TaCuGe (P4/nmm)

TaCuGe was derived from ZrCuGe (P4/nmm) by replacing Zr by Ta.

How was it computed?
Structure relaxed by r2SCAN in our DFT code. Relaxed separately: PBEsol (our DFT code).

Computing times, on virtual CPUs of a shared AMD EPYC server
Method | k-points | One run
r2SCAN (our DFT code) | 10×10×6 | 43 s on 1 CPU
PBEsol (our DFT code) | 10×10×6 | 25 s on 1 CPU
OFR2 (VASP) | 10×10×6 | not given
r2SCAN+SOC (our DFT code) | 10×10×6 | 2.9 min on 1 CPU
HSE06 (our DFT code) | 8×8×5 | 68 s on 4 CPUs
One run is the wall time to compute the 6-atom cell from scratch, at fixed geometry with those k-points, plus any analysis of its bands, orbitals and charges, which differs between methods.

The plasma energy is the unscreened one, from the bands' slopes on the Fermi surface, which was sampled on a fine grid of its own, and not on the k-mesh. It is not the plasmon's energy, which is shifted by transitions between bands. Among metals that have been measured, Drude fits to optical data mostly come within 10% of such values for simple and noble metals. They are up to about 40% lower for transition metals and their compounds, and lower still for strongly correlated ones. The mean over directions is a root mean square. Spin-orbit coupling can matter with Ta: in tests on metals with 5d elements, it lowered the plasma energy by 5% typically and 17% at most. The resistivity is only the part that phonons cause in a perfect, ordered crystal, by the Boltzmann equation with harmonic phonons and no thermal expansion. In tests, half of 74 compounds measured 1.1 to 2 times r2SCAN's value, or 1.2 to 2.1 times PBEsol's, in part from their defects. A quarter measured more, carbides often several times as much, and a few about a third less than was computed. Spin-orbit coupling is left out, and can matter with Ta: in tests with Ta, W, Re, Ir and Pt, leaving it out put the resistivity 4 to 36% low. The mean over directions is the inverse of the mean conductivity, and is near a polycrystal's value.

Where are the atoms?
The crystal is tetragonal (P4/nmm). Its primitive cell in extended XYZ format, in Å:
6
Lattice="3.5924 0 0 0 3.5924 0 0 0 6.7767" pbc="T T T"
Cu 0 0 0
Cu 1.796 1.796 0
Ge 1.796 0 5.132
Ge 0 1.796 1.645
Ta 1.796 0 2.5
Ta 0 1.796 4.276

What does the calculation predict?
Property | Method and value
Formation energy (eV/atom) | r2SCAN gives −0.221, PBEsol gives −0.254
Volume per atom (Å³) | r2SCAN gives 14.58, PBEsol gives 14.38
Resistivity from phonons at 300 K (mean over directions), in μΩ cm | r2SCAN gives 34.6, PBEsol gives 36.6
Drude plasma energy (mean over directions), in eV | r2SCAN gives 2.71, PBEsol gives 2.62

It has no band gap in r2SCAN, and the states at the Fermi level are mainly Ta d. It has none in HSE06 either.

What is known of its stability?
At 0 K, r2SCAN finds no imaginary vibration in a supercell of 192 atoms, though the machine-learned potential SevenNet-l3i5 finds it unstable, with imaginary vibration in a supercell of 48 atoms (down to 32i cm⁻¹).